Relaxed structures: ScV3O6

In ScV3O6, every Sc atom was replaced by Al, Ti, Ga or In. Each began in the structure of ScV3O6, and the atoms and the lattice relaxed within its symmetry.

ScV3O6 (R3), spin-polarized, relaxed in SOGGA (VASP):
{"group": "R3", "cell": {"a": 5.031, "c": 13.922}, "sites": [["O", "9b", 0.0204, 0.3453, 0.4205], ["O", "9b", 0.0454, 0.6885, 0.9167], ["Sc", "3a", 0, 0, 0.6438], ["V", "3a", 0, 0, 0.151], ["V", "3a", 0, 0, 0.349], ["V", "3a", 0, 0, 0.8447]]}

ScV3O6 (R3), spin-polarized, relaxed in HISS (our DFT code):
{"group": "R3", "cell": {"a": 5.108, "c": 13.851}, "sites": [["O", "9b", 0.0055, 0.3088, 0.2476], ["O", "9b", 0.0155, 0.7123, 0.7499], ["Sc", "3a", 0, 0, 0.3579], ["V", "3a", 0, 0, 0.1509], ["V", "3a", 0, 0, 0.6471], ["V", "3a", 0, 0, 0.8513]]}

AlV3O6 (R3), spin-polarized, not the ground state, relaxed in r2SCAN (our DFT code):
{"group": "R3", "cell": {"a": 4.945, "c": 13.666}, "sites": [["Al", "3a", 0, 0, 0.3492], ["O", "9b", 0.0262, 0.6831, 0.4148], ["O", "9b", 0.0371, 0.3635, 0.9201], ["V", "3a", 0, 0, 0.1484], ["V", "3a", 0, 0, 0.6495], ["V", "3a", 0, 0, 0.8485]]}

AlV3O6 (R3), spin-polarized, not the ground state, relaxed in PBEsol (our DFT code):
{"group": "R3", "cell": {"a": 4.909, "c": 13.669}, "sites": [["Al", "3a", 0, 0, 0.6514], ["O", "9b", 0.004, 0.3056, 0.7473], ["O", "9b", 0.0087, 0.6504, 0.9184], ["V", "3a", 0, 0, 0.1538], ["V", "3a", 0, 0, 0.3479], ["V", "3a", 0, 0, 0.8496]]}

AlV3O6 (R3), spin-polarized, not the ground state, relaxed in SOGGA (VASP):
{"group": "R3", "cell": {"a": 4.904, "c": 13.66}, "sites": [["Al", "3a", 0, 0, 0.6517], ["O", "9b", 0.0042, 0.3056, 0.7473], ["O", "9b", 0.0085, 0.6501, 0.9183], ["V", "3a", 0, 0, 0.154], ["V", "3a", 0, 0, 0.3478], ["V", "3a", 0, 0, 0.8496]]}

AlV3O6 (R3), spin-polarized, not the ground state, relaxed in HSE06 (our DFT code):
{"group": "R3", "cell": {"a": 4.973, "c": 13.579}, "sites": [["Al", "3a", 0, 0, 0.3506], ["O", "9b", 0.0313, 0.6837, 0.415], ["O", "9b", 0.0403, 0.3658, 0.9195], ["V", "3a", 0, 0, 0.1477], ["V", "3a", 0, 0, 0.6471], ["V", "3a", 0, 0, 0.851]]}

AlV3O6 (R3), spin-polarized, not the ground state, relaxed in HISS (our DFT code):
{"group": "R3", "cell": {"a": 4.97, "c": 13.533}, "sites": [["Al", "3a", 0, 0, 0.6491], ["O", "9b", 0.0077, 0.3, 0.7473], ["O", "9b", 0.0145, 0.6489, 0.9183], ["V", "3a", 0, 0, 0.1486], ["V", "3a", 0, 0, 0.353], ["V", "3a", 0, 0, 0.8524]]}

TiV3O6 (R3), spin-polarized, relaxed in SOGGA (VASP) (doubtful):
{"group": "R3", "cell": {"a": 4.834, "c": 14.185}, "sites": [["O", "9b", 0.0107, 0.3419, 0.4175], ["O", "9b", 0.0141, 0.6695, 0.9164], ["Ti", "3a", 0, 0, 0.6576], ["V", "3a", 0, 0, 0.1598], ["V", "3a", 0, 0, 0.3409], ["V", "3a", 0, 0, 0.8401]]}

TiV3O6 (R3), spin-polarized, relaxed in HISS (our DFT code):
{"group": "R3", "cell": {"a": 5.062, "c": 13.796}, "sites": [["O", "9b", 0.0229, 0.6831, 0.417], ["O", "9b", 0.0506, 0.3632, 0.9161], ["Ti", "3a", 0, 0, 0.3522], ["V", "3a", 0, 0, 0.1512], ["V", "3a", 0, 0, 0.649], ["V", "3a", 0, 0, 0.8483]]}

V3GaO6 (R3), spin-polarized, relaxed in r2SCAN (our DFT code):
{"group": "R3", "cell": {"a": 5.006, "c": 13.783}, "sites": [["Ga", "3a", 0, 0, 0.3544], ["O", "9b", 0.0255, 0.6688, 0.4152], ["O", "9b", 0.028, 0.3601, 0.9169], ["V", "3a", 0, 0, 0.1511], ["V", "3a", 0, 0, 0.6488], ["V", "3a", 0, 0, 0.8495]]}

V3GaO6 (R3), spin-polarized, relaxed in PBEsol (our DFT code):
{"group": "R3", "cell": {"a": 4.967, "c": 13.795}, "sites": [["Ga", "3a", 0, 0, 0.3544], ["O", "9b", 0.0004, 0.6907, 0.7486], ["O", "9b", 0.0032, 0.3126, 0.2491], ["V", "3a", 0, 0, 0.1538], ["V", "3a", 0, 0, 0.6512], ["V", "3a", 0, 0, 0.8476]]}

V3GaO6 (R3), spin-polarized, relaxed in SOGGA (VASP):
{"group": "R3", "cell": {"a": 4.963, "c": 13.786}, "sites": [["Ga", "3a", 0, 0, 0.3545], ["O", "9b", 0.0003, 0.6905, 0.7486], ["O", "9b", 0.0034, 0.3128, 0.249], ["V", "3a", 0, 0, 0.1539], ["V", "3a", 0, 0, 0.6513], ["V", "3a", 0, 0, 0.8475]]}

V3GaO6 (R3), spin-polarized, relaxed in HSE06 (our DFT code):
{"group": "R3", "cell": {"a": 5.031, "c": 13.705}, "sites": [["Ga", "3a", 0, 0, 0.6442], ["O", "9b", 0.0017, 0.3039, 0.7502], ["O", "9b", 0.0033, 0.6967, 0.2513], ["V", "3a", 0, 0, 0.1486], ["V", "3a", 0, 0, 0.3532], ["V", "3a", 0, 0, 0.8495]]}

V3GaO6 (R3), spin-polarized, relaxed in HISS (our DFT code):
{"group": "R3", "cell": {"a": 5.022, "c": 13.655}, "sites": [["Ga", "3a", 0, 0, 0.6442], ["O", "9b", 0.0021, 0.3029, 0.7501], ["O", "9b", 0.0051, 0.6976, 0.2513], ["V", "3a", 0, 0, 0.1484], ["V", "3a", 0, 0, 0.3533], ["V", "3a", 0, 0, 0.8498]]}

V3InO6 (R3), spin-polarized, relaxed in SOGGA (VASP):
{"group": "R3", "cell": {"a": 5.121, "c": 13.799}, "sites": [["In", "3a", 0, 0, 0.3652], ["O", "9b", 0.007, 0.3543, 0.9099], ["O", "9b", 0.023, 0.6285, 0.4162], ["V", "3a", 0, 0, 0.1577], ["V", "3a", 0, 0, 0.6482], ["V", "3a", 0, 0, 0.8507]]}

V3InO6 (R3), spin-polarized, relaxed in HSE06 (our DFT code):
{"group": "R3", "cell": {"a": 5.159, "c": 13.939}, "sites": [["In", "3a", 0, 0, 0.3621], ["O", "9b", 0.0093, 0.3162, 0.2456], ["O", "9b", 0.027, 0.7221, 0.7502], ["V", "3a", 0, 0, 0.1531], ["V", "3a", 0, 0, 0.6462], ["V", "3a", 0, 0, 0.8513]]}

V3InO6 (R3), spin-polarized, relaxed in HISS (our DFT code):
{"group": "R3", "cell": {"a": 5.147, "c": 13.9}, "sites": [["In", "3a", 0, 0, 0.6385], ["O", "9b", 0.0275, 0.3521, 0.4208], ["O", "9b", 0.0539, 0.6914, 0.9165], ["V", "3a", 0, 0, 0.1487], ["V", "3a", 0, 0, 0.3536], ["V", "3a", 0, 0, 0.8474]]}

V3GaO6 (R3), held on the lattice of ScV3O6, spin-polarized, relaxed in r2SCAN (our DFT code):
{"group": "R3", "cell": {"a": 5.083, "c": 13.969}, "sites": [["Ga", "3a", 0, 0, 0.3555], ["O", "9b", 0.0272, 0.6691, 0.4152], ["O", "9b", 0.0285, 0.3608, 0.9165], ["V", "3a", 0, 0, 0.1514], ["V", "3a", 0, 0, 0.6481], ["V", "3a", 0, 0, 0.85]]}

V3GaO6 (R3), held on the lattice of ScV3O6, spin-polarized, relaxed in PBEsol (our DFT code):
{"group": "R3", "cell": {"a": 5.032, "c": 13.933}, "sites": [["Ga", "3a", 0, 0, 0.6441], ["O", "9b", 0.0245, 0.3537, 0.4182], ["O", "9b", 0.0255, 0.6671, 0.9182], ["V", "3a", 0, 0, 0.1523], ["V", "3a", 0, 0, 0.3492], ["V", "3a", 0, 0, 0.8454]]}

V3GaO6 (R3), held on the lattice of ScV3O6, spin-polarized, relaxed in SOGGA (VASP):
{"group": "R3", "cell": {"a": 5.031, "c": 13.923}, "sites": [["Ga", "3a", 0, 0, 0.356], ["O", "9b", 0.0003, 0.6921, 0.7485], ["O", "9b", 0.0042, 0.3131, 0.2485], ["V", "3a", 0, 0, 0.1547], ["V", "3a", 0, 0, 0.6509], ["V", "3a", 0, 0, 0.8476]]}

V3GaO6 (R3), held on the lattice of ScV3O6, spin-polarized, relaxed in HSE06 (our DFT code):
{"group": "R3", "cell": {"a": 5.108, "c": 13.898}, "sites": [["Ga", "3a", 0, 0, 0.3567], ["O", "9b", 0.0309, 0.6702, 0.4153], ["O", "9b", 0.0309, 0.3631, 0.916], ["V", "3a", 0, 0, 0.1512], ["V", "3a", 0, 0, 0.6467], ["V", "3a", 0, 0, 0.8514]]}

V3GaO6 (R3), held on the lattice of ScV3O6, spin-polarized, relaxed in HISS (our DFT code):
{"group": "R3", "cell": {"a": 5.107, "c": 13.856}, "sites": [["Ga", "3a", 0, 0, 0.6432], ["O", "9b", 0.0015, 0.3024, 0.7506], ["O", "9b", 0.0058, 0.6986, 0.2514], ["V", "3a", 0, 0, 0.1484], ["V", "3a", 0, 0, 0.3534], ["V", "3a", 0, 0, 0.849]]}
